Relaxed structures: HfNiGa

Films of HfNiGa with (10-10) faces were cut to different thicknesses. Each has the bulk's composition, and bare surfaces. The in-plane lattice was held at the bulk's, and all atoms relaxed.

The (10-10) surface of HfNiGa (P-62m), 5.9 Å film, relaxed in r2SCAN:
9
Lattice="6.8264 0 0 0 3.3819 0 0 0 17.7255" pbc="T T F"
Hf 2.019 0 6.629
Ni 0.023 1.691 7.007
Ga 4.335 1.691 7.138
Ni 3.394 0 8.863
Hf 6.087 0 8.863
Ga 1.658 1.691 8.863
Ga 4.335 1.691 10.588
Ni 0.023 1.691 10.718
Hf 2.019 0 11.097

The (10-10) surface of HfNiGa (P-62m), 5.9 Å film, relaxed in PBEsol:
9
Lattice="6.7923 0 0 0 3.3678 0 0 0 17.7255" pbc="T T F"
Hf 1.991 0 6.639
Ni 0.019 1.684 7.014
Ga 4.313 1.684 7.153
Ni 3.39 0 8.863
Hf 6.077 0 8.863
Ga 1.659 1.684 8.863
Ga 4.313 1.684 10.572
Ni 0.019 1.684 10.711
Hf 1.991 0 11.087

The (10-10) surface of HfNiGa (P-62m), 11.8 Å film, relaxed in r2SCAN:
18
Lattice="6.8264 0 0 0 3.3819 0 0 0 23.6022" pbc="T T F"
Hf 2.016 0 6.625
Ni 0.05 1.691 6.966
Ga 4.345 1.691 7.125
Ni 3.402 0 8.841
Hf 6.124 0 8.776
Ga 1.639 1.691 8.91
Ga 4.293 1.691 10.378
Ni 6.814 1.691 10.802
Hf 2.036 0 11.25
Hf 5.449 0 12.352
Ni 3.401 1.691 12.8
Ga 0.88 1.691 13.224
Ga 5.052 1.691 14.692
Hf 2.71 0 14.826
Ni 6.815 0 14.761
Ga 0.932 1.691 16.477
Ni 3.463 1.691 16.636
Hf 5.429 0 16.978

The (10-10) surface of HfNiGa (P-62m), 11.8 Å film, relaxed in PBEsol:
18
Lattice="6.7923 0 0 0 3.3678 0 0 0 23.6022" pbc="T T F"
Hf 1.991 0 6.643
Ni 0.043 1.684 6.989
Ga 4.319 1.684 7.144
Hf 6.098 0 8.794
Ni 3.39 0 8.857
Ga 1.632 1.684 8.923
Ga 4.278 1.684 10.388
Ni 6.783 1.684 10.809
Hf 2.031 0 11.252
Hf 5.427 0 12.35
Ni 3.387 1.684 12.794
Ga 0.882 1.684 13.214
Ni 6.786 0 14.745
Ga 5.029 1.684 14.68
Hf 2.702 0 14.808
Ga 0.922 1.684 16.458
Ni 3.439 1.684 16.613
Hf 5.388 0 16.959

The (10-10) surface of HfNiGa (P-62m), 17.6 Å film, relaxed in r2SCAN:
27
Lattice="6.8264 0 0 0 3.3819 0 0 0 29.4788" pbc="T T F"
Hf 2.008 0 6.596
Ni 0.046 1.691 6.944
Ga 4.342 1.691 7.111
Ni 3.401 0 8.816
Hf 6.121 0 8.751
Ga 1.638 1.691 8.885
Ga 4.306 1.691 10.357
Ni 6.823 1.691 10.795
Hf 2.049 0 11.206
Hf 5.449 0 12.344
Ni 3.41 1.691 12.776
Ga 0.884 1.691 13.197
Ni 0 0 14.739
Hf 2.744 0 14.739
Ga 5.047 1.691 14.739
Ga 0.884 1.691 16.281
Ni 3.41 1.691 16.703
Hf 5.449 0 17.134
Hf 2.049 0 18.273
Ni 6.823 1.691 18.684
Ga 4.306 1.691 19.122
Ga 1.638 1.691 20.594
Ni 3.401 0 20.662
Hf 6.121 0 20.728
Ga 4.342 1.691 22.368
Ni 0.046 1.691 22.535
Hf 2.008 0 22.883

The (10-10) surface of HfNiGa (P-62m), 17.6 Å film, relaxed in PBEsol:
27
Lattice="6.7923 0 0 0 3.3678 0 0 0 29.4788" pbc="T T F"
Hf 1.983 0 6.629
Ni 0.039 1.684 6.983
Ga 4.315 1.684 7.145
Ni 3.388 0 8.847
Hf 6.096 0 8.786
Ga 1.631 1.684 8.912
Ga 4.288 1.684 10.382
Ni 6.79 1.684 10.814
Hf 2.042 0 11.224
Hf 5.423 0 12.357
Ni 3.395 1.684 12.785
Ga 0.883 1.684 13.202
Ni 0.001 0 14.739
Hf 2.732 0 14.739
Ga 5.02 1.684 14.739
Ga 0.883 1.684 16.277
Ni 3.395 1.684 16.694
Hf 5.423 0 17.122
Hf 2.042 0 18.255
Ni 6.79 1.684 18.664
Ga 4.288 1.684 19.097
Ni 3.388 0 20.631
Ga 1.631 1.684 20.567
Hf 6.096 0 20.693
Ga 4.315 1.684 22.334
Ni 0.039 1.684 22.496
Hf 1.983 0 22.85
